Monoclinic Hf3ZrS6Se2 from first principles

The starting structure is that of HfS2 (P-3m1), with 1/4 of the S replaced by Se and 1/4 of the Hf replaced by Zr in one ordered arrangement.

Method
PBE+D3(BJ): plane-wave DFT (VASP), gave the structure
PBE0@PBE: hybrid DFT (GPAW), at the PBE+D3(BJ) geometry
MACE-MPA-0+D3(BJ): machine-learned potential, relaxed for itself

Computing times, on virtual CPUs of a shared server
Method | k-points | One run
PBE+D3(BJ) (VASP) | 6×4×6 | not given
PBE0@PBE (GPAW) | 4×2×4 | 15 min on 4 CPUs
MACE-MPA-0+D3(BJ) | n/a | under 1 s on 1 CPU
One run is the wall time to compute the 12-atom cell from scratch, at fixed geometry with those k-points, plus any analysis of its bands, orbitals and charges, which differs between methods.

The formation energy's elemental references include the S8 molecule.

Structure
The crystal is monoclinic (Cm). Its primitive cell in POSCAR format:
Hf3ZrS6Se2
1.0
0.0001 -3.6399 0
-6.2898 -0.0001 -0.0014
3.1225 1.82 -11.6986
S Se Zr Hf
6 2 1 3
Direct
0.8123 0.142 0.6246
0.4389 0.1063 0.8778
0.3116 0.6484 0.6232
0.6882 0.3572 0.3764
0.5611 0.8932 0.1221
0.188 0.8535 0.376
0.9305 0.5967 0.861
0.0694 0.4027 0.1388
0.2503 0.2502 0.5005
0 0.9997 0
0.5 0.4998 0.9999
0.7498 0.7504 0.4996

Stability
At 0 K, MACE-MPA-0+D3(BJ) finds no imaginary vibration in a supercell of 48 atoms.

Properties
Band gap (eV): PBE+D3(BJ) gives 0.40, PBE0@PBE gives 1.93
Formation energy (eV/atom): PBE+D3(BJ) gives −1.594, MACE-MPA-0+D3(BJ) gives −1.602
Volume per atom (Å³): PBE+D3(BJ) gives 22.32, MACE-MPA-0+D3(BJ) gives 22.27
Bulk modulus (GPa): MACE-MPA-0+D3(BJ) gives 39

In PBE+D3(BJ) the gap is nearly direct; the valence edge is mainly Se p and S p; the conduction edge is mainly Hf d and Zr d.